Relaxed structures: RbKRhF6

One point defect at a time was put into RbKRhF6: Rb vacancy; F interstitial. The perfect cell has 36 atoms. Its lattice was held, and the atoms relaxed.

A neutral Rb vacancy in RbKRhF6 (F-43m), 36-atom cell, spin-polarized, relaxed in PBEsol (VASP):
{"group": "P-43m", "cell": {"a": 8.392}, "sites": [["F", "12i", 0.0208, 0.2482, 0.2482], ["F", "12i", 0.2447, 0.2447, 0.4748], ["K", "1a", 0, 0, 0], ["K", "3c", 0, 0.5, 0.5], ["Rb", "3d", 0, 0, 0.5], ["Rh", "4e", 0.249, 0.249, 0.249]]}

A neutral F interstitial in RbKRhF6 (F-43m), 36-atom cell, spin-polarized, relaxed in PBEsol (VASP):
37
Lattice="0 0 -8.3924 -5.9341 -5.9341 0 -5.9341 5.9341 0" pbc="T T T"
F -4.435 -0.872 -8.243
F -10.369 0.872 -8.243
F -6.072 0.181 -6.49
F -6.072 5.753 -6.49
Rb -5.914 -2.967 -6.444
Rb -6 2.967 -6.27
F -3.015 -2.967 -6.161
K -8.858 -0.029 -6.237
K -2.924 0.029 -6.237
F -3.015 2.967 -6.19
Rh -2.973 -2.967 -4.258
F -7.592 -1.601 -4.296
F -1.629 -1.598 -4.278
F -7.563 1.598 -4.278
F -4.358 1.606 -4.256
F -1.657 1.601 -4.296
Rh -3.009 2.967 -4.278
F -4.358 4.328 -4.256
F -4.329 -4.326 -4.237
F -4.329 -1.609 -4.237
K -6.112 -2.967 -2.397
F -8.798 2.967 -2.373
F -2.991 2.967 -2.361
K -5.97 2.967 -2.214
Rb -8.947 0.004 -2.146
Rb -3.013 -0.004 -2.146
F -5.928 0.114 -1.932
F -5.928 5.82 -1.932
F -4.689 -2.967 -0.423
F -1.535 -1.362 -0.096
F -7.469 1.362 -0.096
F -4.795 1.656 -0.061
F -4.795 4.278 -0.061
F -7.206 -4.637 -0.021
F -7.206 -1.297 -0.021
Rh -5.988 0.174 -0.014
Rh -5.988 5.76 -0.014
